Relaxed structures: LiAsF6

One point defect at a time was put into LiAsF6: As vacancy; F interstitial. The perfect cell has 32 atoms. Its lattice was held, and the atoms relaxed.

LiAsF6 (R-3), relaxed in PBEsol (Quantum ESPRESSO):
{"group": "R-3", "cell": {"a": 5.073, "c": 13.193}, "sites": [["As", "3a", 0, 0, 0], ["F", "18f", 0.0271, 0.6179, 0.7441], ["Li", "3b", 0, 0, 0.5]]}

A neutral F interstitial in LiAsF6 (R-3), 32-atom cell, spin-polarized, relaxed in PBEsol (Quantum ESPRESSO):
33
Lattice="0 4.3978 5.8576 -5.0728 -4.3978 2.9288 5.0728 -4.3978 2.9288" pbc="T T T"
As 0.034 -0.049 0.046
F -0.816 -1.122 1.17
F -1.38 -3.356 2.628
F 3.591 -3.558 2.771
Li 0.031 2.159 2.983
F 1.913 -0.926 3.174
F 0.501 -3.478 4.235
F -4.578 -3.384 4.316
As -2.527 -0.03 4.345
F 1.02 1.06 4.371
As 2.466 0.064 4.536
F -1.088 -1.035 4.575
Li -2.323 -6.457 4.701
F -3.433 -1.067 5.455
F 1.629 -1.048 5.619
F -0.605 -5.528 5.67
F -2.048 0.998 5.704
Li -0.019 -2.282 5.807
F 2.085 -5.444 5.907
F 3.447 -3.375 6.173
F -1.742 -3.259 6.36
F 1.099 -3.431 7.041
F -0.411 -0.835 7.169
F 4.631 -1.094 7.481
F 1 1.191 7.647
F -1.143 -5.361 7.676
As 0.079 0.054 8.611
F -2.049 -3.382 8.827
F 1.49 -0.989 8.822
F -3.554 -0.969 9.063
F -0.87 -1.17 9.505
Li 2.525 -2.203 10.189
F 0.865 -3.382 10.615

A neutral F interstitial in LiAsF6 (R-3), 32-atom cell, spin-polarized, relaxed in WC (SIESTA):
33
Lattice="0 4.4475 5.5792 -4.8317 -4.4475 2.7896 4.8317 -4.4475 2.7896" pbc="T T T"
As 0.037 -0.019 0.076
F -0.706 -1.077 1.303
F -1.391 -3.425 2.646
F 3.356 -3.537 2.847
Li 0.05 2.177 2.889
F 1.651 -0.979 3.086
F 0.643 -3.61 4.033
F -4.136 -3.398 4.134
As -2.398 -0.018 4.139
F -0.926 -1.019 4.198
F 0.875 1.056 4.331
As 2.332 0.046 4.372
Li -2.242 -6.494 4.499
F -0.646 -5.599 5.347
F -3.143 -1.032 5.397
F -1.775 1.083 5.391
Li -0.027 -2.338 5.485
F 1.612 -1.072 5.538
F 1.83 -5.546 5.662
F 3.183 -3.421 5.698
F -1.752 -3.352 5.938
F -0.56 -0.781 6.691
F 0.94 -3.493 6.845
F 0.887 1.243 7.121
F 4.218 -1.075 7.165
F -1.007 -5.428 7.313
As 0.086 0.041 8.122
F 1.534 -0.989 8.172
F -1.809 -3.423 8.444
F -3.311 -0.985 8.509
F -0.733 -1.319 8.96
Li 2.4 -2.193 9.677
F 0.752 -3.422 9.981
